Relaxed structures: Ba4As

In Ba4As, one Ba atom in 20 was replaced by K or Eu. All runs used one cell of 25 atoms, in which the atoms and the lattice relaxed.

Ba4As (I4/m), relaxed in HSE06:
{"group": "I4/m", "cell": {"a": 11.136, "c": 4.201}, "sites": [["As", "2a", 0, 0, 0], ["Ba", "8h", 0.0468, 0.7677, 0.5]]}

K substituting for Ba in Ba4As (I4/m), 1 in 20, relaxed in PBEsol:
25
Lattice="10.866 0.0525 0 -0.0535 -10.6478 0 5.4598 5.3502 -10.3464" pbc="T T T"
Ba 13.409 -0.46 -10.321
Ba 8.344 0.664 -10.324
Ba 11.459 2.603 -10.308
Ba 7.949 -5.81 -8.303
Ba 13.751 -4.634 -8.3
Ba 5.999 -2.747 -8.315
As 10.865 0.047 -8.269
Ba 4.893 2.903 -8.209
As 5.43 -5.216 -6.235
Ba 10.281 -2.516 -6.204
Ba 13.347 -0.521 -6.219
Ba 8.374 0.593 -6.226
Ba 11.409 2.587 -6.217
K 4.787 -8.177 -4.139
Ba 7.789 -5.877 -4.139
Ba 3.016 -4.848 -4.139
Ba 6.003 -2.699 -4.139
As 10.862 0.04 -4.139
Ba 11.356 -8.061 -2.06
Ba 10.281 -2.516 -2.073
Ba 2.481 -0.573 -2.058
Ba 8.374 0.593 -2.051
As 5.43 -5.216 -2.043
Ba 4.839 -7.745 -0.068
As 10.865 0.047 -0.008

Eu substituting for Ba in Ba4As (I4/m), 1 in 20, spin-polarized, relaxed in PBEsol:
25
Lattice="10.1565 -0.1093 0 0.1061 -11.2025 0 5.0252 5.5466 -10.288" pbc="T T T"
Ba 7.636 0.437 -10.276
Ba 7.648 -6.246 -8.23
Ba 12.768 -5.219 -8.242
Ba 5.623 -3.169 -8.204
As 10.163 -0.108 -8.229
Ba 4.521 3 -8.202
Ba 9.648 -2.592 -6.183
Ba 7.602 0.51 -6.15
Ba 10.726 2.409 -6.167
As 5.106 -5.726 -6.139
Ba 12.717 -0.637 -6.143
Eu 4.594 -7.981 -4.115
Ba 7.698 -6.296 -4.115
Ba 2.537 -5.051 -4.115
Ba 5.635 -3.225 -4.115
As 10.157 -0.088 -4.115
Ba 10.832 -8.793 -2.063
As 5.106 -5.726 -2.091
Ba 2.56 -0.527 -2.087
Ba 7.602 0.51 -2.08
Ba 9.648 -2.592 -2.047
Ba 4.627 -8.203 -0.028
Ba 7.648 -6.246 0
Ba 5.623 -3.169 -0.026
As 0.006 0.001 -0.001

Eu substituting for Ba in Ba4As (I4/m), 1 in 20, spin-polarized, relaxed in HSE06 (doubtful: the cells may differ in a second way, such as a distortion that only some of them made, so their differences needn't come from the stated change):
25
Lattice="10.1391 -0.0671 0 0.0494 -12.1326 0 5.0448 6.0328 -10.4616" pbc="T T T"
Ba 12.74 -0.54 -10.458
Ba 7.531 0.374 -10.444
Ba 7.695 -6.572 -8.373
Ba 12.626 -5.726 -8.387
As 10.144 -0.067 -8.37
Ba 5.476 -3.525 -8.35
Ba 4.653 3.419 -8.331
As 5.073 -6.153 -6.252
Ba 9.738 -2.629 -6.29
Ba 12.777 -0.511 -6.263
Ba 7.522 0.463 -6.259
Ba 10.594 2.533 -6.283
Eu 4.615 -8.641 -4.185
Ba 7.676 -6.634 -4.185
Ba 2.474 -5.615 -4.185
Ba 5.513 -3.543 -4.185
As 10.154 -0.038 -4.185
Ba 10.643 -9.6 -2.086
As 5.073 -6.153 -2.117
Ba 9.738 -2.629 -2.079
Ba 2.638 -0.444 -2.106
Ba 7.522 0.463 -2.111
Ba 4.703 -8.713 -0.038
Ba 5.476 -3.525 -0.019
As 0.005 0.001 0.001
